Relaxed structures: AsFCl2

In AsFCl2, every Cl atom was replaced by Br or I. Each began in the structure of AsFCl2, and the atoms and the lattice relaxed within its symmetry.

AsFCl2 (Cm), relaxed in rev-vdW-DF2 (VASP) (doubtful):
{"group": "Cm", "cell": {"a": 6.016, "b": 10.615, "c": 4.228, "beta": 132.02}, "sites": [["As", "2a", 0.4957, 0.5, 0.9898], ["Cl", "4b", 0.4909, 0.3406, 0.329], ["F", "2a", 0.0951, 0.5, 0.5488]]}

AsFCl2 (Cm), relaxed in LDA (GPAW) (doubtful: it relaxed to a cell whose proportions differ from the given one's by over 8%):
{"group": "Cm", "cell": {"a": 5.552, "b": 10.653, "c": 3.843, "beta": 129.19}, "sites": [["As", "2a", 0.0055, 0, 0.9753], ["Cl", "4b", 0.4874, 0.3412, 0.3399], ["F", "2a", 0.0923, 0.5, 0.5415]]}

AsFCl2 (Cm), relaxed in HSE06+D3(BJ) (VASP) (doubtful: it relaxed to a cell whose proportions differ from the given one's by over 8%):
{"group": "Cm", "cell": {"a": 6.13, "b": 10.319, "c": 4.464, "beta": 132.77}, "sites": [["As", "2a", 0.4372, 0.5, 0.0029], ["Cl", "4b", 0.4417, 0.3405, 0.6887], ["F", "2a", 0.3254, 0, 0.423]]}

AsFBr2 (Cm), relaxed in r2SCAN+D3(BJ) (VASP):
{"group": "Cm", "cell": {"a": 5.954, "b": 12.001, "c": 4.259, "beta": 131.14}, "sites": [["As", "2a", 0.4958, 0.5, 0.9822], ["Br", "4b", 0.4857, 0.3475, 0.3276], ["F", "2a", 0.1053, 0.5, 0.5592]]}

AsFBr2 (Cm), relaxed in HSE06+D3(BJ) (VASP) (doubtful: it relaxed to a cell whose proportions differ from the given one's by over 8%):
{"group": "Cm", "cell": {"a": 5.992, "b": 11.786, "c": 4.277, "beta": 131.95}, "sites": [["As", "2a", 0.4949, 0.5, 0.9834], ["Br", "4b", 0.4879, 0.3464, 0.3288], ["F", "2a", 0.102, 0.5, 0.5556]]}

AsFI2 (Cm), relaxed in r2SCAN+D3(BJ) (VASP):
{"group": "Cm", "cell": {"a": 6.129, "b": 13.718, "c": 4.213, "beta": 132.61}, "sites": [["As", "2a", 0.443, 0.5, 0.0502], ["F", "2a", 0.3355, 0, 0.4762], ["I", "4b", 0.4338, 0.3518, 0.6385]]}

AsFI2 (Cm), relaxed in HSE06+D3(BJ) (VASP):
{"group": "Cm", "cell": {"a": 6.045, "b": 13.347, "c": 4.195, "beta": 132.86}, "sites": [["As", "2a", 0.4395, 0.5, 0.0446], ["F", "2a", 0.3391, 0, 0.4772], ["I", "4b", 0.4338, 0.3494, 0.6408]]}

AsFBr2 (Cm), held on the lattice of AsFCl2, relaxed in rev-vdW-DF2 (VASP):
{"group": "Cm", "cell": {"a": 6.016, "b": 10.614, "c": 4.227, "beta": 132.0}, "sites": [["As", "2a", 0.4318, 0.5, 0.0299], ["Br", "4b", 0.4398, 0.332, 0.6521], ["F", "2a", 0.3347, 0, 0.4693]]}

AsFBr2 (Cm), held on the lattice of AsFCl2, relaxed in r2SCAN+D3(BJ) (VASP) (doubtful: it relaxed to a cell whose proportions differ from the given one's by over 8%):
{"group": "Cm", "cell": {"a": 6.09, "b": 10.22, "c": 4.442, "beta": 132.18}, "sites": [["As", "2a", 0.431, 0.5, 0.0145], ["Br", "4b", 0.4482, 0.3294, 0.6744], ["F", "2a", 0.3187, 0, 0.4401]]}

AsFBr2 (Cm), held on the lattice of AsFCl2, relaxed in HSE06+D3(BJ) (VASP) (doubtful: it relaxed to a cell whose proportions differ from the given one's by over 8%):
{"group": "Cm", "cell": {"a": 6.133, "b": 10.316, "c": 4.464, "beta": 132.76}, "sites": [["As", "2a", 0.4339, 0.5, 0.014], ["Br", "4b", 0.445, 0.3313, 0.6747], ["F", "2a", 0.3222, 0, 0.44]]}
